Computed properties of V7W6 (R-3m)

The starting structure is a calculated one from the Open Quantum Materials Database.

Our DFT code relaxed the cell in r2SCAN, with our DFT code's soft PAW datasets, plane waves to 500 eV, Gaussian smearing of 0.1 eV. That geometry also served for the hybrid HSE06 (our DFT code). A copy was also relaxed with PBEsol (our DFT code) and the machine-learned potential PET-OMat-S.

Computing times, on virtual CPUs of a shared AMD EPYC server
Method | k-points | One run
r2SCAN (our DFT code) | 8×8×8 | 1.8 min on 1 CPU
r2SCAN (VASP) | 8×8×8 | not given
PBEsol (our DFT code) | 8×8×8 | 87 s on 1 CPU
HSE06 (our DFT code) | 8×8×8 | 56 s on 16 CPUs
PET-OMat-S | n/a | under 1 s on 1 CPU
One run is the wall time to compute the 13-atom cell from scratch, at fixed geometry with those k-points, plus any analysis of its bands, orbitals and charges, which differs between methods.

HSE06 tends to make a metal's bands too wide and its moments too large, so a GGA is often nearer to measurement. The density of states is a broadened average over interpolated bands, and can be 20% or more from the value at the Fermi level itself.

The crystal is trigonal (R-3m). Its primitive cell in extended XYZ format, in Å:
13
Lattice="-4.9263 0 0 2.4632 -4.2663 0 2.4632 1.4221 8.9657" pbc="T T T"
V 0 0 0
V 1.217 -3.547 2.025
V -1.217 0.703 6.941
V 0 -1.439 2.025
V 0 -1.406 6.941
V -1.217 -3.547 2.025
V 1.217 0.703 6.941
W 0 0 4.508
W 0 -2.844 4.458
W -2.463 -1.422 0.486
W 2.463 -1.422 8.48
W -2.463 -1.422 3.239
W 2.463 -1.422 5.727

At 0 K, PBEsol finds no imaginary vibration at the zone centre.

Property | r2SCAN | HSE06 | PBEsol | PET-OMat-S
Formation energy (eV/atom) | 0.019 | n/a | 0.016 | 0.001
Volume per atom (Å³) | 14.49 | n/a | 14.25 | 14.71
Bulk modulus (GPa) | n/a | n/a | 261 | 232
Density of states within 0.4 eV of E_F (states/eV per atom) | 0.79 | 0.55 | 0.87 | n/a
Shear modulus (GPa) | n/a | n/a | 97 | 87
Debye temperature from elasticity (K) | n/a | n/a | 375 | 358
Highest phonon at Γ (cm⁻¹) | n/a | n/a | 406 | 409

It has no band gap in r2SCAN, and the states at the Fermi level are mainly V d and W d. It has none in HSE06 either.